Relaxed structures: Ga4Al4As7Sb

In Ga4Al4As7Sb, every As atom was replaced by N or P. Each began in the structure of Ga4Al4As7Sb, and the atoms and the lattice relaxed within its symmetry.

Ga4Al4P7Sb (Pm), held on the lattice of Ga4Al4As7Sb, relaxed in PBEsol (VASP):
{"group": "Pm", "cell": {"a": 7.015, "b": 4.056, "c": 13.423, "beta": 100.12}, "sites": [["Al", "1a", 0.501, 0, 0.4977], ["Al", "1a", 0.7517, 0, 0.254], ["Al", "1b", 0.2494, 0.5, 0.2502], ["Al", "1b", 0.9971, 0.5, 0.4968], ["Ga", "1a", 0.2457, 0, 0.7353], ["Ga", "1a", 0.9838, 0, 0.0057], ["Ga", "1b", 0.5239, 0.5, 0.0107], ["Ga", "1b", 0.7478, 0.5, 0.7492], ["P", "1a", 0.0599, 0, 0.191], ["P", "1a", 0.5639, 0, 0.6834], ["P", "1a", 0.8127, 0, 0.4377], ["P", "1b", 0.0567, 0.5, 0.6807], ["P", "1b", 0.3123, 0.5, 0.4372], ["P", "1b", 0.5683, 0.5, 0.1942], ["P", "1b", 0.8128, 0.5, 0.9392], ["Sb", "1a", 0.3129, 0, 0.9369]]}
